Relaxed structures: Sc6Ag5Bi

One point defect at a time was put into Sc6Ag5Bi: Sc vacancy (next to 7 Ag, 1 Bi and 6 Sc); Ag vacancy (site 1 of 3); Ag vacancy (site 3 of 3). The perfect cell has 24 atoms. Its lattice was held, and the atoms relaxed.

Sc6Ag5Bi (Immm), relaxed in r2SCAN:
{"group": "Immm", "cell": {"a": 4.888, "b": 6.897, "c": 14.779}, "sites": [["Ag", "2b", 0, 0.5, 0.5], ["Ag", "4i", 0, 0, 0.1659], ["Ag", "4j", 0, 0.5, 0.1738], ["Bi", "2c", 0, 0, 0.5], ["Sc", "4g", 0, 0.2377, 0], ["Sc", "8l", 0, 0.2553, 0.3287]]}

Sc6Ag5Bi (started in Immm), relaxed in PBEsol (doubtful: it relaxed to a cell whose proportions differ from the given one's by over 8%):
{"group": "C2/m", "cell": {"a": 8.373, "b": 14.597, "c": 4.84, "beta": 125.31}, "sites": [["Ag", "2c", 0, 0, 0.5], ["Ag", "4g", 0, 0.166, 0], ["Ag", "4h", 0, 0.3287, 0.5], ["Bi", "2b", 0, 0.5, 0], ["Sc", "4i", 0.238, 0, 0.2381], ["Sc", "8j", 0.2441, 0.1712, 0.7441]]}

A neutral Sc vacancy (next to 7 Ag, 1 Bi and 6 Sc) in Sc6Ag5Bi (Immm), 24-atom cell, relaxed in r2SCAN:
23
Lattice="4.8875 6.897 0 4.8875 -6.897 0 -2.4438 -3.4485 -7.3895" pbc="T T T"
Bi 4.858 -0.089 -7.217
Sc 2.41 -8.721 -7.12
Ag -0.029 -3.306 -6.96
Ag 2.483 -3.68 -5.331
Ag 2.463 0.221 -5.171
Sc 4.923 -5.099 -4.989
Sc 4.917 1.766 -4.856
Ag 2.489 3.316 -4.857
Ag 2.496 -6.704 -4.731
Sc 4.602 -1.797 -4.531
Sc 0.339 -1.722 -4.487
Sc 2.467 -4.597 -2.619
Sc 7.339 -1.67 -2.63
Ag 5.3 -3.777 -2.49
Ag 5.269 0.259 -2.487
Ag 4.467 3.161 -2.479
Ag 4.499 -6.582 -2.413
Sc 2.416 0.982 -2.434
Sc 4.676 -1.662 -0.424
Sc 5.032 5.306 -0.344
Bi 7.3 -3.482 -0.083
Ag 7.28 -0.002 -0.097
Sc 4.867 1.63 -0.005

A neutral Sc vacancy (next to 7 Ag, 1 Bi and 6 Sc) in Sc6Ag5Bi (Immm), 24-atom cell, relaxed in PBEsol (doubtful: it relaxed to a cell whose proportions differ from the given one's by over 8%):
23
Lattice="4.8402 6.8326 0 4.8402 -6.8326 0 -2.4201 -3.4163 -7.2985" pbc="T T T"
Bi 4.811 -0.089 -7.123
Sc 2.382 -8.637 -7.029
Ag -0.03 -3.269 -6.866
Ag 2.459 -3.652 -5.277
Ag 2.441 0.224 -5.133
Sc 4.88 -5.054 -4.927
Sc 4.868 1.746 -4.794
Ag 2.469 3.279 -4.787
Ag 2.469 -6.645 -4.7
Sc 4.546 -1.784 -4.464
Sc 0.349 -1.702 -4.423
Sc 2.442 -4.536 -2.591
Sc 7.27 -1.655 -2.594
Ag 5.235 0.265 -2.455
Ag 4.439 -6.515 -2.387
Ag 5.26 -3.75 -2.446
Sc 2.397 0.954 -2.402
Ag 4.42 3.125 -2.436
Sc 4.628 -1.651 -0.432
Sc 4.981 5.255 -0.342
Bi 7.223 -3.452 -0.077
Ag 7.207 0.007 -0.095
Sc 4.818 1.622 -0.004

A neutral Ag vacancy (site 1 of 3) in Sc6Ag5Bi (Immm), 24-atom cell, relaxed in r2SCAN:
{"group": "C2/m", "cell": {"a": 8.453, "b": 14.779, "c": 8.453, "beta": 109.35}, "sites": [["Ag", "2a", 0, 0, 0], ["Ag", "4g", 0, 0.3221, 0], ["Ag", "4h", 0, 0.1722, 0.5], ["Ag", "8j", 0.248, 0.1673, 0.2484], ["Bi", "4i", 0.2495, 0.5, 0.2557], ["Sc", "4i", 0.1287, 0.5, 0.8665], ["Sc", "4i", 0.1384, 0, 0.3677], ["Sc", "8j", 0.1196, 0.329, 0.3786], ["Sc", "8j", 0.1244, 0.1698, 0.8773]]}

A neutral Ag vacancy (site 1 of 3) in Sc6Ag5Bi (Immm), 24-atom cell, relaxed in PBEsol (doubtful: it relaxed to a cell whose proportions differ from the given one's by over 8%):
{"group": "C2/m", "cell": {"a": 8.373, "b": 14.597, "c": 8.373, "beta": 109.37}, "sites": [["Ag", "2a", 0, 0, 0], ["Ag", "4g", 0, 0.3249, 0], ["Ag", "4h", 0, 0.1699, 0.5], ["Ag", "8j", 0.2465, 0.1684, 0.2474], ["Bi", "4i", 0.2496, 0, 0.7467], ["Sc", "4i", 0.1282, 0.5, 0.8647], ["Sc", "4i", 0.139, 0, 0.3691], ["Sc", "8j", 0.1194, 0.33, 0.3797], ["Sc", "8j", 0.1237, 0.1701, 0.8771]]}

A neutral Ag vacancy (site 3 of 3) in Sc6Ag5Bi (Immm), 24-atom cell, relaxed in r2SCAN:
23
Lattice="4.8875 6.897 0 4.8875 -6.897 0 -2.4438 -3.4485 -7.3895" pbc="T T T"
Ag 0 -3.448 -7.297
Ag 4.888 -3.448 -7.301
Ag 2.435 -3.449 -4.985
Ag 2.452 3.449 -4.985
Sc 0.007 -1.749 -4.869
Sc 4.881 1.749 -4.869
Ag 2.444 -6.897 -4.826
Sc 4.891 -5.103 -4.791
Sc 4.884 -1.794 -4.791
Ag 2.444 0 -4.784
Ag 4.888 3.448 -2.572
Sc 2.457 -5.215 -2.539
Sc 2.46 -1.7 -2.532
Sc 7.318 -1.682 -2.539
Ag 0.009 -0.046 -2.494
Ag 4.879 0.046 -2.494
Sc 2.427 1.7 -2.532
Sc 4.886 -5.293 -0.049
Bi 2.506 -3.461 -0.025
Bi 7.269 -3.436 -0.025
Sc 4.889 -1.604 -0.049
Sc 4.891 1.678 -0.007
Sc 4.885 5.219 -0.007

A neutral Ag vacancy (site 3 of 3) in Sc6Ag5Bi (Immm), 24-atom cell, relaxed in PBEsol (doubtful: it relaxed to a cell whose proportions differ from the given one's by over 8%):
23
Lattice="4.8402 6.8326 0 4.8402 -6.8326 0 -2.4201 -3.4163 -7.2985" pbc="T T T"
Sc 2.422 -1.759 -7.298
Sc 2.418 1.759 -7.298
Ag 0 -3.416 -7.244
Ag 4.84 -3.416 -7.213
Ag 2.409 -3.424 -4.931
Ag 2.431 3.424 -4.931
Ag 2.42 -6.833 -4.807
Sc 0.004 -1.744 -4.807
Sc 4.836 1.744 -4.807
Sc 4.84 -5.052 -4.728
Sc 4.84 -1.78 -4.728
Ag 2.42 0 -4.745
Sc 2.441 -5.168 -2.5
Sc 2.449 -1.698 -2.5
Sc 7.239 -1.665 -2.5
Ag 0.019 -0.07 -2.455
Ag 4.822 0.07 -2.455
Sc 2.392 1.698 -2.5
Ag 4.84 3.416 -2.498
Sc 4.839 -5.223 -0.061
Sc 4.841 -1.61 -0.061
Bi 2.465 -3.429 -0.008
Bi 7.215 -3.403 -0.008
